Crystal record: Pd5IrGeSi2 (Amm2)

Pd5IrGeSi2 was modelled from Pd5NiGeSi2 (Amm2; itself made from Pd2Si by substitution) by replacing Ni by Ir.

How was it computed?
The geometry is from PBE (GPAW, 650 eV cutoff) under symmetry constraints. Values from the machine-learned potential PET-OMat-S and BLYP (VASP) follow a separate relaxation.

Computing times, on virtual CPUs of a shared server
Method | k-points | One run
PBE (GPAW) | 10×6×6 | 2.1 min on 8 CPUs
BLYP (VASP) | 10×6×6 | not given
PET-OMat-S | n/a | under 1 s on 1 CPU
One run is the wall time to compute the 9-atom cell from scratch, at fixed geometry with those k-points, plus any analysis of its bands, orbitals and charges, which differs between methods.

The density of states is a broadened average over interpolated bands, and can be 20% or more from the value at the Fermi level itself.

Where are the atoms?
The crystal is orthorhombic (Amm2). Its primitive cell in POSCAR format:
Pd5IrGeSi2
1.0
3.713 0 0
0 5.5482 3.258
0 -5.5482 3.258
Si Ir Ge Pd
2 1 1 5
Direct
0 0.6635 0.3367
0 0.3367 0.6635
0 0.2734 0.2734
0.5 0.0174 0.0174
0 0.003 0.7346
0 0.7346 0.003
0.5 0.6109 0.6109
0.5 0.9681 0.3923
0.5 0.3923 0.9681

What is known of its stability?
At 0 K, PET-OMat-S finds no imaginary vibration in a supercell of 72 atoms.

What does the calculation predict?
Formation energy (eV/atom): PBE gives −0.546, PET-OMat-S gives −0.573, BLYP gives −0.432
Volume per atom (Å³): PBE gives 14.91, PET-OMat-S gives 14.86, BLYP gives 16.13
Bulk modulus (GPa): PET-OMat-S gives 168
Density of states at E_F (states/eV per atom): PBE gives 0.38, BLYP gives 0.36

It has no band gap in PBE.